CaMg4Fe (Pmma)

The starting structure is that of CaRhIn4 (Pmma), with Rh replaced by Fe, and In replaced by Mg.

VASP relaxed the atoms and the lattice in PBE, with PBE PAW potentials (Mg, Ca_pv, Fe_pv), a 520 eV cutoff, Gaussian smearing of 0.1 eV and 4×3×3 k-points along the computed cell's own vectors. The spins are collinear and spin–orbit coupling is left out, so no moment has an orbital part. An atom's moment is the part within a sphere round it, so the atoms' moments needn't add up to the cell's. In a test, such moments on V to Ni lay typically 0.2 to 0.4 μB from measured ordered moments. In a test, a search of spin orders like the one below ended with antiparallel spins for three in four known antiferromagnets, and with parallel ones for seven in eight ferromagnets.

Computing times, on virtual CPUs of a shared server
Method | k-points | Work | Runs | Total CPU time
PBE (VASP) | 4×3×3 | 1 cell of 24 atoms, relaxed | 12 | 6.8 h
A total includes any relaxation, mostly from another method's geometry, and further runs for band edges, spin states, other properties or references, whose cells and meshes can differ.

The PBE formation energy is against the pure elements, each relaxed by the same method, and has no fitted corrections. In a test on known compounds, such values lay typically 0.05 eV per atom from measured enthalpies, and over 0.18 in one case of ten.

Property | Method and value
Net spin moment of the 24-atom cell | PBE gives 0.00 μB
Formation energy | PBE gives 0.112 eV/atom
Volume | PBE gives 23.50 Å³ per atom

In PBE the state given has antiparallel spins that cancel, and no gap or one of under 0.1 eV. Its spins started with sizes of 3 μB on Fe. The cell was doubled to hold this order. The crystal was first relaxed from a start with parallel spins, and two other patterns of signs were then tried at that geometry. The lower lay 13 meV per atom of Fe below the first state, so it was relaxed in its turn and is the one given. The first had parallel spins, with a net moment of 7.30 μB for this cell. An order that wasn't tried may lie lower. The relaxation kept the symmetry of the atoms and their starting spins. Any distortions of under 0.02 Å were then averaged out.

As the formation energy is positive, the crystal is unstable against its elements in this method.

The crystal is orthorhombic (Pmma). Its 24-atom cell in POSCAR format:
CaMg4Fe
1.0
0 0 -7.6251
0 -8.4168 0
-8.7898 0 0
Mg Ca Fe
16 4 4
Direct
0 0 0
0 0 0.5
0.9573 0.75 0.75
0.0427 0.75 0.25
0.3031 0.75 0.9334
0.6969 0.75 0.0666
0.3031 0.75 0.5666
0.6969 0.75 0.4334
0 0.5 0
0 0.5 0.5
0.9573 0.25 0.75
0.0427 0.25 0.25
0.3031 0.25 0.9334
0.6969 0.25 0.0666
0.3031 0.25 0.5666
0.6969 0.25 0.4334
0.5972 0 0.75
0.4028 0 0.25
0.5972 0.5 0.75
0.4028 0.5 0.25
0.1981 0 0.75
0.8019 0 0.25
0.1981 0.5 0.75
0.8019 0.5 0.25

Spin moments in μB, in the same order of atoms:
PBE: 0.00 0.00 0.00 0.00 0.00 0.00 0.00 0.00 0.00 0.00 0.00 0.00 0.00 0.00 0.00 0.00 −0.02 0.02 0.02 −0.02 2.34 −2.34 −2.34 2.34